RbZnAs (P63/mmc)

This crystal was derived from KZnAs (P63/mmc) by replacing K by Rb.

Method
The geometry is from HSE06 (VASP, 450 eV cutoff) under symmetry constraints. Values from r2SCAN (VASP), the machine-learned potential PET-OMat-S and r2SCAN+D3(BJ) (GPAW) follow a separate relaxation.

Computing times, on virtual CPUs of a shared Intel Xeon server
Method | k-points | One run
HSE06 (VASP) | 5×5×2 | not given
r2SCAN (VASP) | 7×7×3 | not given
r2SCAN+D3(BJ) (GPAW) | 7×7×3 | 91 s on 2 CPUs
r2SCANh (VASP) | 4×4×2 | not given
PET-OMat-S | n/a | under 1 s on 1 CPU
One run is the wall time to compute the 6-atom cell from scratch, at fixed geometry with those k-points, plus any analysis of its bands, orbitals and charges, which differs between methods. Semilocal runs correct the energies, forces and stresses of HSE06 (VASP) and r2SCANh (VASP) for a coarse k-mesh, and a single run's time leaves them out.

Structure
Hexagonal, P63/mmc (No. 194), with a = 4.262 Å, c = 11.028 Å
Rb 2a (0, 0, 0)
Zn 2c (1/3, 2/3, 1/4)
As 2d (2/3, 1/3, 1/4)

Properties
Band gap (eV): HSE06 gives 0.97, r2SCAN gives 0.71, r2SCAN+D3(BJ) gives 0.80
Formation energy (eV/atom): HSE06 gives −0.529, r2SCAN gives −0.579, PET-OMat-S gives −0.442, r2SCAN+D3(BJ) gives −0.571
Volume per atom (Å³): HSE06 gives 28.92, r2SCAN gives 28.33, PET-OMat-S gives 29.55, r2SCAN+D3(BJ) gives 27.62
Bulk modulus (GPa): PET-OMat-S gives 28
Harmonic-mean electron mass (m_e): r2SCAN gives 0.079, r2SCAN+D3(BJ) gives 0.089
Harmonic-mean hole mass (m_e): r2SCAN gives 0.13, r2SCAN+D3(BJ) gives 0.14
Shear modulus (GPa): PET-OMat-S gives 21
Debye temperature from elasticity (K): PET-OMat-S gives 235

In HSE06 the gap is direct; the valence edge is mainly As p; the conduction edge is mainly As s and Zn s. GAM typically makes a semiconductor's gap 0.7 eV too narrow. GAM in the program VASP disagrees on the band gap, giving 0.05 eV. All-electron PBEsol in the program Elk disagrees on the band gap, giving 0.15 eV.

Stability
At 0 K, PBEsol in the program Quantum ESPRESSO finds no imaginary vibration at the zone centre.